Relaxed structures: Ti5Nb5Si6

One point defect at a time was put into Ti5Nb5Si6: Si vacancy (site 1 of 4); Si vacancy (site 2 of 4); Nb vacancy (next to 6 Nb, 5 Si and 4 Ti). The perfect cell has 48 atoms. Its lattice was held, and the atoms relaxed.

Ti5Nb5Si6 (Cm), relaxed in r2SCAN:
{"group": "Cm", "cell": {"a": 7.396, "b": 13.191, "c": 5.1, "beta": 90.0}, "sites": [["Nb", "2a", 0.0467, 0.5, 0.5002], ["Nb", "4b", 0.139, 0.3716, 0.9999], ["Nb", "4b", 0.3925, 0.3756, 0.5], ["Si", "2a", 0.1703, 0, 0.4998], ["Si", "2a", 0.3676, 0, 0.0002], ["Si", "4b", 0.0696, 0.2993, 0.5], ["Si", "4b", 0.4659, 0.3037, 0.0001], ["Ti", "2a", 0.0016, 0, 0.9998], ["Ti", "4b", 0.2697, 0.1663, 0.2486], ["Ti", "4b", 0.2698, 0.1663, 0.7514]]}

Ti5Nb5Si6 (Cm), relaxed in PBEsol:
{"group": "Cm", "cell": {"a": 7.358, "b": 13.107, "c": 5.063, "beta": 90.0}, "sites": [["Nb", "2a", 0.0466, 0.5, 0.4997], ["Nb", "4b", 0.1393, 0.3723, 0.9999], ["Nb", "4b", 0.3928, 0.3758, 0.5002], ["Si", "2a", 0.1709, 0, 0.5002], ["Si", "2a", 0.3664, 0, 0.9998], ["Si", "4b", 0.0699, 0.2995, 0.4999], ["Si", "4b", 0.4661, 0.3037, 0], ["Ti", "2a", 0.4995, 0.5, 0.0003], ["Ti", "4b", 0.2698, 0.1664, 0.7513], ["Ti", "4b", 0.2699, 0.1664, 0.2487]]}

A neutral Si vacancy (site 1 of 4) in Ti5Nb5Si6 (Cm), 48-atom cell, relaxed in r2SCAN:
47
Lattice="-5.1004 0 7.3961 -5.1004 -6.5957 -3.6981 5.1004 -6.5957 3.6981" pbc="T T T"
Nb -5.092 -8.175 -1.029
Nb -5.092 -5.017 -1.029
Si -2.566 -9.207 -0.516
Si -2.566 -3.984 -0.516
Nb -2.419 -6.596 -0.337
Si -0.004 -10.62 0.261
Si -0.004 -2.571 0.261
Si 0.05 -6.596 1.022
Ti -1.273 -8.796 1.703
Ti 1.274 -8.823 1.707
Ti -3.825 -8.711 1.705
Ti -3.825 -4.481 1.705
Ti -1.273 -4.396 1.703
Ti 1.274 -4.369 1.707
Si -7.673 -6.596 2.444
Si 2.522 -6.596 2.42
Si -2.511 -6.596 2.472
Si -2.537 -10.571 3.157
Si -2.537 -2.62 3.157
Ti 0.009 -6.596 3.741
Si -5.111 -9.178 3.943
Ti -5.1 -6.596 3.915
Si -5.111 -4.013 3.943
Si 0.002 -9.25 3.952
Si 0.002 -3.942 3.952
Nb -2.54 -8.281 4.478
Nb 2.546 -8.253 4.453
Nb -7.671 -8.235 4.491
Nb -7.671 -4.957 4.491
Nb -2.54 -4.911 4.478
Nb 2.546 -4.938 4.453
Ti -1.268 -11.084 5.382
Ti -3.826 -11.006 5.381
Ti -3.826 -2.186 5.381
Ti -1.268 -2.107 5.382
Nb -5.084 -8.28 6.375
Nb -0.01 -8.303 6.36
Nb -5.084 -4.911 6.375
Nb -0.01 -4.888 6.36
Si -2.53 -9.259 6.87
Si -2.53 -3.932 6.87
Nb -2.543 -6.596 7.042
Nb 2.405 -6.596 7.009
Si -0.04 -6.596 8.366
Ti -1.276 -8.801 9.102
Ti -1.276 -4.391 9.102
Ti -0.023 -6.596 11.029

A neutral Si vacancy (site 1 of 4) in Ti5Nb5Si6 (Cm), 48-atom cell, relaxed in PBEsol:
47
Lattice="-5.0629 0 7.3581 -5.0629 -6.5535 -3.6791 5.0629 -6.5535 3.6791" pbc="T T T"
Nb -5.058 -8.113 -1.024
Nb -5.058 -4.994 -1.024
Si -2.55 -9.15 -0.514
Si -2.55 -3.956 -0.514
Nb -2.399 -6.553 -0.345
Si -0.004 -10.551 0.261
Si -0.004 -2.556 0.261
Si 0.047 -6.553 1.02
Ti 1.264 -8.765 1.697
Ti -1.267 -8.738 1.692
Ti -6.316 -8.639 1.671
Ti -3.804 -8.646 1.693
Ti -6.316 -4.468 1.671
Ti -3.804 -4.461 1.693
Ti -1.267 -4.369 1.692
Ti 1.264 -4.342 1.697
Si -7.624 -6.553 2.431
Si 2.507 -6.553 2.405
Si -2.488 -6.553 2.455
Si -2.521 -10.499 3.139
Si -2.521 -2.608 3.139
Ti 0.008 -6.553 3.735
Si 0 -9.191 3.929
Si -5.072 -9.123 3.923
Ti -5.062 -6.553 3.9
Si -5.072 -3.984 3.923
Si 0 -3.916 3.929
Nb 2.526 -8.196 4.432
Nb 2.526 -4.911 4.432
Nb -7.61 -8.178 4.469
Nb -2.525 -8.22 4.455
Nb -7.61 -4.929 4.469
Nb -2.525 -4.887 4.455
Ti -3.794 -10.935 5.354
Ti -3.794 -2.172 5.354
Nb -5.046 -8.223 6.341
Nb -0.008 -8.242 6.327
Nb -5.046 -4.884 6.341
Nb -0.008 -4.865 6.327
Si -2.508 -9.2 6.833
Si -2.508 -3.907 6.833
Nb -2.519 -6.553 6.998
Nb 2.387 -6.553 6.967
Si -0.039 -6.553 8.333
Ti -1.266 -8.746 9.056
Ti -1.266 -4.361 9.056
Ti -0.024 -6.553 10.998

A neutral Si vacancy (site 2 of 4) in Ti5Nb5Si6 (Cm), 48-atom cell, relaxed in r2SCAN:
47
Lattice="-5.1004 0 7.3961 -5.1004 -6.5957 -3.6981 5.1004 -6.5957 3.6981" pbc="T T T"
Ti -5.109 -6.596 -3.652
Si -2.539 -9.235 -0.506
Nb -2.56 -6.596 -0.549
Si -2.539 -3.957 -0.506
Si -0.023 -10.562 0.255
Si -0.023 -2.629 0.255
Si -5.153 -6.596 0.931
Si 0.043 -6.596 0.963
Ti 1.267 -8.782 1.723
Ti -3.839 -8.701 1.696
Ti -1.275 -8.681 1.721
Ti -3.839 -4.491 1.696
Ti -1.275 -4.511 1.721
Ti 1.267 -4.409 1.723
Si -7.697 -6.596 2.412
Si 2.592 -6.596 2.472
Nb -0.012 -11.472 2.659
Nb -0.012 -1.719 2.659
Si -2.551 -10.473 3.183
Si -2.551 -2.719 3.183
Ti -5.199 -6.596 3.659
Ti 0.112 -6.596 3.71
Si -5.08 -9.151 3.941
Si -5.08 -4.04 3.941
Si -0.011 -9.165 3.97
Si -0.011 -4.026 3.97
Nb 2.562 -8.266 4.498
Nb -7.67 -8.239 4.485
Nb -2.558 -8.067 4.515
Nb -2.558 -5.124 4.515
Nb -7.67 -4.952 4.485
Nb 2.562 -4.925 4.498
Ti -3.834 -10.962 5.395
Ti -1.267 -10.986 5.403
Ti -3.834 -2.229 5.395
Ti -1.267 -2.205 5.403
Nb -5.1 -8.265 6.349
Nb -5.1 -4.926 6.349
Nb 0.022 -8.29 6.4
Nb 0.022 -4.901 6.4
Si -2.548 -9.216 6.872
Si -2.548 -3.975 6.872
Nb 2.533 -6.596 7.031
Nb -2.513 -6.596 7.139
Si 0.028 -6.596 8.413
Ti -1.262 -8.804 9.095
Ti -1.262 -4.387 9.095

A neutral Si vacancy (site 2 of 4) in Ti5Nb5Si6 (Cm), 48-atom cell, relaxed in PBEsol:
47
Lattice="-5.0629 0 7.3581 -5.0629 -6.5535 -3.6791 5.0629 -6.5535 3.6791" pbc="T T T"
Ti -5.074 -6.553 -3.619
Si -2.521 -9.176 -0.506
Nb -2.541 -6.553 -0.545
Si -2.521 -3.931 -0.506
Si -0.025 -10.495 0.254
Si -0.025 -2.612 0.254
Si -5.121 -6.553 0.937
Si 0.049 -6.553 0.963
Ti 1.256 -8.726 1.713
Ti -3.804 -8.637 1.69
Ti -1.271 -8.62 1.715
Ti -3.804 -4.47 1.69
Ti -1.271 -4.487 1.715
Ti 1.256 -4.381 1.713
Si -7.638 -6.553 2.398
Si 2.573 -6.553 2.452
Nb -0.008 -11.41 2.646
Nb -0.008 -1.697 2.646
Si -2.532 -10.41 3.164
Si -2.532 -2.697 3.164
Ti -5.167 -6.553 3.664
Ti 0.121 -6.553 3.712
Si -5.043 -9.097 3.919
Si -0.009 -9.111 3.948
Si -5.043 -4.01 3.919
Si -0.009 -3.996 3.948
Nb -7.613 -8.186 4.46
Nb 2.541 -8.207 4.472
Nb -2.537 -8.022 4.485
Nb -2.537 -5.085 4.485
Nb -7.613 -4.921 4.46
Nb 2.541 -4.9 4.472
Ti -3.805 -10.893 5.367
Ti -1.256 -10.917 5.375
Ti -3.805 -2.214 5.367
Ti -1.256 -2.19 5.375
Nb -5.064 -8.205 6.314
Nb -5.064 -4.902 6.314
Nb 0.019 -8.228 6.363
Nb 0.019 -4.879 6.363
Si -2.53 -9.157 6.832
Si -2.53 -3.95 6.832
Nb 2.517 -6.553 6.987
Nb -2.496 -6.553 7.093
Si 0.025 -6.553 8.373
Ti -1.253 -8.748 9.046
Ti -1.253 -4.359 9.046

A neutral Nb vacancy (next to 6 Nb, 5 Si and 4 Ti) in Ti5Nb5Si6 (Cm), 48-atom cell, relaxed in r2SCAN:
47
Lattice="-5.1004 0 7.3961 -5.1004 -6.5957 -3.6981 5.1004 -6.5957 3.6981" pbc="T T T"
Si -2.53 -9.1 -0.513
Si -2.53 -4.091 -0.513
Si 0.034 -10.575 0.24
Si 0.034 -2.616 0.24
Si -5.175 -6.596 0.936
Si 0.116 -6.596 0.999
Ti -3.849 -8.759 1.702
Ti -1.249 -8.755 1.705
Ti 1.29 -8.819 1.749
Ti -3.849 -4.433 1.702
Ti -1.249 -4.437 1.705
Ti 1.29 -4.373 1.749
Si -7.673 -6.596 2.376
Si -2.544 -6.596 2.517
Si 2.512 -6.596 2.463
Nb -0.008 -11.521 2.632
Nb -0.008 -1.67 2.632
Si -2.535 -10.533 3.167
Si -2.535 -2.659 3.167
Ti -5.106 -6.596 3.606
Ti 0.004 -6.596 3.72
Ti 5.054 -6.596 3.679
Si -5.124 -9.167 3.942
Si -5.124 -4.024 3.942
Si -0.038 -9.195 3.957
Si -0.038 -3.997 3.957
Nb -2.594 -8.258 4.52
Nb 2.582 -8.3 4.456
Nb -7.67 -8.192 4.457
Nb -7.67 -4.999 4.457
Nb -2.594 -4.934 4.52
Nb 2.582 -4.891 4.456
Ti -3.834 -10.978 5.394
Ti -1.287 -11.002 5.407
Ti -3.834 -2.214 5.394
Ti -1.287 -2.189 5.407
Nb -5.063 -8.226 6.34
Nb -5.063 -4.966 6.34
Nb -0.008 -8.291 6.378
Nb -0.008 -4.9 6.378
Si -2.558 -9.25 6.907
Si -2.558 -3.941 6.907
Nb 2.478 -6.596 7.044
Nb -2.428 -6.596 7.142
Si 0.032 -6.596 8.396
Ti -1.271 -8.796 9.124
Ti -1.271 -4.395 9.124

A neutral Nb vacancy (next to 6 Nb, 5 Si and 4 Ti) in Ti5Nb5Si6 (Cm), 48-atom cell, relaxed in PBEsol:
47
Lattice="-5.0629 0 7.3581 -5.0629 -6.5535 -3.6791 5.0629 -6.5535 3.6791" pbc="T T T"
Si -2.514 -9.036 -0.509
Si -2.514 -4.071 -0.509
Si 0.031 -10.508 0.238
Si 0.031 -2.599 0.238
Si -5.116 -6.553 0.94
Si 0.09 -6.553 1.005
Ti 1.28 -8.762 1.738
Ti -3.818 -8.711 1.697
Ti -1.24 -8.713 1.702
Ti -3.818 -4.396 1.697
Ti -1.24 -4.394 1.702
Ti 1.28 -4.345 1.738
Si -7.616 -6.553 2.36
Si 2.496 -6.553 2.446
Si -2.521 -6.553 2.475
Nb -0.01 -11.455 2.617
Nb -0.01 -1.652 2.617
Si -2.52 -10.471 3.152
Si -2.52 -2.636 3.152
Ti -5.069 -6.553 3.589
Ti 0.005 -6.553 3.713
Ti 5.017 -6.553 3.664
Si -5.086 -9.108 3.922
Si -0.031 -9.136 3.937
Si -5.086 -3.999 3.922
Si -0.031 -3.971 3.937
Nb 2.563 -8.245 4.432
Nb -7.613 -8.13 4.436
Nb -7.613 -4.977 4.436
Nb 2.563 -4.862 4.432
Nb -2.574 -8.195 4.492
Nb -2.574 -4.912 4.492
Ti -3.807 -10.906 5.366
Ti -1.276 -10.931 5.376
Ti -3.807 -2.201 5.366
Ti -1.276 -2.176 5.376
Nb -5.023 -8.165 6.307
Nb -0.01 -8.231 6.344
Nb -5.023 -4.942 6.307
Nb -0.01 -4.876 6.344
Si -2.538 -9.19 6.868
Si -2.538 -3.917 6.868
Nb 2.462 -6.553 7.01
Nb -2.418 -6.553 7.106
Si 0.026 -6.553 8.36
Ti -1.264 -8.746 9.078
Ti -1.264 -4.361 9.078
